Computed properties of Sc6Zn5Si (Cmmm)

The starting structure is a calculated one from the Alexandria database (agm006072698).

r2SCAN: meta-GGA DFT (our DFT code), gave the structure
HSE06: hybrid DFT (our DFT code), at the r2SCAN geometry
PBEsol: plane-wave DFT (our DFT code), relaxed for itself
PET-OMAD-S: machine-learned potential, relaxed for itself

Computing times, on virtual CPUs of a shared Intel Xeon server
Method | k-points | One run
r2SCAN (our DFT code) | 8×8×5 | 3.1 min on 1 CPU
r2SCAN (VASP) | 8×8×5 | not given
PBEsol (our DFT code) | 8×8×5 | 2.1 min on 1 CPU
r2SCAN (our DFT code, second run) | 8×8×5 | 2.4 min on 1 CPU
HSE06 (our DFT code) | 8×8×5 | 1.7 min on 12 CPUs
HISS (our DFT code) | 8×8×5 | 89 s on 12 CPUs
PET-OMAD-S | n/a | under 1 s on 1 CPU
One run is the wall time to compute the 12-atom cell from scratch, at fixed geometry with those k-points, plus any analysis of its bands, orbitals and charges, which differs between methods.

HSE06 tends to make a metal's bands too wide and its moments too large, so a GGA is often nearer to measurement. The density of states is a broadened average over interpolated bands, and can be 20% or more from the value at the Fermi level itself.

The crystal is orthorhombic (Cmmm). Its primitive cell in extended XYZ format, in Å:
12
Lattice="2.3444 -7.0605 0 2.3444 7.0605 0 0 0 6.6149" pbc="T T T"
Si 2.344 0 3.307
Sc 0 0 1.687
Sc 0 0 4.928
Sc 2.344 -2.328 1.652
Sc 2.344 2.328 4.963
Sc 2.344 2.328 1.652
Sc 2.344 -2.328 4.963
Zn 2.344 0 0
Zn 2.344 -4.708 0
Zn 2.344 4.708 0
Zn 2.344 -4.571 3.307
Zn 2.344 4.571 3.307

Property | r2SCAN | HSE06 | PBEsol | PET-OMAD-S
Formation energy (eV/atom) | −0.478 | n/a | −0.456 | −0.471
Volume per atom (Å³) | 18.25 | n/a | 17.75 | 17.74
Bulk modulus (GPa) | n/a | n/a | 87 | 80
Density of states within 0.4 eV of E_F (states/eV per atom) | 0.64 | 0.50 | 0.73 | n/a
Shear modulus (GPa) | n/a | n/a | 47 | 45
Debye temperature from elasticity (K) | n/a | n/a | 395 | 387
Highest phonon at Γ (cm⁻¹) | n/a | n/a | 304 | 306

It has no band gap in r2SCAN, and the states at the Fermi level are mainly Sc d. It has none in HSE06 or HISS either.

At 0 K, PBEsol finds no imaginary vibration at the zone centre.